Relaxed structures: Ga2NP

In Ga2NP, every Ga atom was replaced by Al or In. Each began in the structure of Ga2NP, and the atoms and the lattice relaxed within its symmetry.

Ga2NP (P3m1), relaxed in PBE (VASP):
{"group": "P3m1", "cell": {"a": 3.561, "c": 11.728}, "sites": [["Ga", "1a", 0, 0, 0.286], ["Ga", "1a", 0, 0, 0.7156], ["Ga", "1c", "2/3", "1/3", 0.0015], ["Ga", "1c", "2/3", "1/3", 0.5014], ["N", "1a", 0, 0, 0.4548], ["N", "1c", "2/3", "1/3", 0.669], ["P", "1a", 0, 0, 0.9194], ["P", "1c", "2/3", "1/3", 0.2022]]}

Ga2NP (P3m1), relaxed in PBE+D3 (ABINIT) (doubtful):
{"group": "P3m1", "cell": {"a": 3.536, "c": 11.664}, "sites": [["Ga", "1a", 0, 0, 0.2865], ["Ga", "1a", 0, 0, 0.7151], ["Ga", "1c", "2/3", "1/3", 0.0016], ["Ga", "1c", "2/3", "1/3", 0.5016], ["N", "1a", 0, 0, 0.4557], ["N", "1c", "2/3", "1/3", 0.6694], ["P", "1a", 0, 0, 0.9182], ["P", "1c", "2/3", "1/3", 0.2019]]}

Ga2NP (P3m1), relaxed in r2SCAN+rVV10 (VASP):
{"group": "P3m1", "cell": {"a": 3.515, "c": 11.563}, "sites": [["Ga", "1a", 0, 0, 0.2856], ["Ga", "1a", 0, 0, 0.7158], ["Ga", "1c", "2/3", "1/3", 0.0013], ["Ga", "1c", "2/3", "1/3", 0.5014], ["N", "1a", 0, 0, 0.4554], ["N", "1c", "2/3", "1/3", 0.6693], ["P", "1a", 0, 0, 0.9191], ["P", "1c", "2/3", "1/3", 0.2021]]}

Ga2NP (P3m1), relaxed in WC (SIESTA):
{"group": "P3m1", "cell": {"a": 3.535, "c": 11.677}, "sites": [["Ga", "1a", 0, 0, 0.2869], ["Ga", "1a", 0, 0, 0.7146], ["Ga", "1c", "2/3", "1/3", 0.0017], ["Ga", "1c", "2/3", "1/3", 0.5012], ["N", "1a", 0, 0, 0.456], ["N", "1c", "2/3", "1/3", 0.6691], ["P", "1a", 0, 0, 0.9184], ["P", "1c", "2/3", "1/3", 0.2022]]}

Al2NP (P3m1), relaxed in PBE (VASP):
{"group": "P3m1", "cell": {"a": 3.504, "c": 11.492}, "sites": [["Al", "1a", 0, 0, 0.2949], ["Al", "1a", 0, 0, 0.7059], ["Al", "1c", "2/3", "1/3", 0.0005], ["Al", "1c", "2/3", "1/3", 0.5018], ["N", "1a", 0, 0, 0.4611], ["N", "1c", "2/3", "1/3", 0.6656], ["P", "1a", 0, 0, 0.9134], ["P", "1c", "2/3", "1/3", 0.2068]]}

Al2NP (P3m1), relaxed in PBE+D3 (ABINIT) (doubtful):
{"group": "P3m1", "cell": {"a": 3.473, "c": 11.433}, "sites": [["Al", "1a", 0, 0, 0.2954], ["Al", "1a", 0, 0, 0.7056], ["Al", "1c", "2/3", "1/3", 0.0011], ["Al", "1c", "2/3", "1/3", 0.5013], ["N", "1a", 0, 0, 0.4613], ["N", "1c", "2/3", "1/3", 0.6657], ["P", "1a", 0, 0, 0.9127], ["P", "1c", "2/3", "1/3", 0.2069]]}

Al2NP (P3m1), relaxed in r2SCAN+rVV10 (VASP):
{"group": "P3m1", "cell": {"a": 3.475, "c": 11.397}, "sites": [["Al", "1a", 0, 0, 0.2947], ["Al", "1a", 0, 0, 0.7064], ["Al", "1c", "2/3", "1/3", 0.0002], ["Al", "1c", "2/3", "1/3", 0.502], ["N", "1a", 0, 0, 0.4609], ["N", "1c", "2/3", "1/3", 0.6656], ["P", "1a", 0, 0, 0.9135], ["P", "1c", "2/3", "1/3", 0.2067]]}

Al2NP (P3m1), relaxed in WC (SIESTA):
{"group": "P3m1", "cell": {"a": 3.494, "c": 11.488}, "sites": [["Al", "1a", 0, 0, 0.2949], ["Al", "1a", 0, 0, 0.7059], ["Al", "1c", "2/3", "1/3", 0.0006], ["Al", "1c", "2/3", "1/3", 0.5016], ["N", "1a", 0, 0, 0.4617], ["N", "1c", "2/3", "1/3", 0.666], ["P", "1a", 0, 0, 0.9128], ["P", "1c", "2/3", "1/3", 0.2065]]}

In2NP (P3m1), relaxed in PBE (VASP):
{"group": "P3m1", "cell": {"a": 3.889, "c": 12.784}, "sites": [["In", "1a", 0, 0, 0.2851], ["In", "1a", 0, 0, 0.7153], ["In", "1c", "2/3", "1/3", 0.0015], ["In", "1c", "2/3", "1/3", 0.5005], ["N", "1a", 0, 0, 0.457], ["N", "1c", "2/3", "1/3", 0.6711], ["P", "1a", 0, 0, 0.9184], ["P", "1c", "2/3", "1/3", 0.2011]]}

In2NP (P3m1), relaxed in PBE+D3 (ABINIT) (doubtful):
{"group": "P3m1", "cell": {"a": 3.881, "c": 12.809}, "sites": [["In", "1a", 0, 0, 0.289], ["In", "1a", 0, 0, 0.7124], ["In", "1c", "2/3", "1/3", 0.0025], ["In", "1c", "2/3", "1/3", 0.5001], ["N", "1a", 0, 0, 0.4592], ["N", "1c", "2/3", "1/3", 0.6698], ["P", "1a", 0, 0, 0.915], ["P", "1c", "2/3", "1/3", 0.202]]}

In2NP (P3m1), relaxed in WC (SIESTA):
{"group": "P3m1", "cell": {"a": 3.865, "c": 12.705}, "sites": [["In", "1a", 0, 0, 0.2853], ["In", "1a", 0, 0, 0.7148], ["In", "1c", "2/3", "1/3", 0.0013], ["In", "1c", "2/3", "1/3", 0.5003], ["N", "1a", 0, 0, 0.458], ["N", "1c", "2/3", "1/3", 0.6715], ["P", "1a", 0, 0, 0.9177], ["P", "1c", "2/3", "1/3", 0.2009]]}

Al2NP (P3m1), held on the lattice of Ga2NP, relaxed in PBE (VASP):
{"group": "P3m1", "cell": {"a": 3.561, "c": 11.728}, "sites": [["Al", "1a", 0, 0, 0.2943], ["Al", "1a", 0, 0, 0.707], ["Al", "1c", "2/3", "1/3", 0.0005], ["Al", "1c", "2/3", "1/3", 0.5023], ["N", "1a", 0, 0, 0.4594], ["N", "1c", "2/3", "1/3", 0.6646], ["P", "1a", 0, 0, 0.9147], ["P", "1c", "2/3", "1/3", 0.2074]]}

Al2NP (P3m1), held on the lattice of Ga2NP, relaxed in PBE+D3 (ABINIT) (doubtful):
{"group": "P3m1", "cell": {"a": 3.536, "c": 11.664}, "sites": [["Al", "1a", 0, 0, 0.2949], ["Al", "1a", 0, 0, 0.7064], ["Al", "1c", "2/3", "1/3", 0.001], ["Al", "1c", "2/3", "1/3", 0.5016], ["N", "1a", 0, 0, 0.4598], ["N", "1c", "2/3", "1/3", 0.6646], ["P", "1a", 0, 0, 0.914], ["P", "1c", "2/3", "1/3", 0.2077]]}

Al2NP (P3m1), held on the lattice of Ga2NP, relaxed in WC (SIESTA):
{"group": "P3m1", "cell": {"a": 3.535, "c": 11.677}, "sites": [["Al", "1a", 0, 0, 0.2943], ["Al", "1a", 0, 0, 0.7069], ["Al", "1c", "2/3", "1/3", 0.0007], ["Al", "1c", "2/3", "1/3", 0.502], ["N", "1a", 0, 0, 0.4603], ["N", "1c", "2/3", "1/3", 0.6652], ["P", "1a", 0, 0, 0.9138], ["P", "1c", "2/3", "1/3", 0.2068]]}
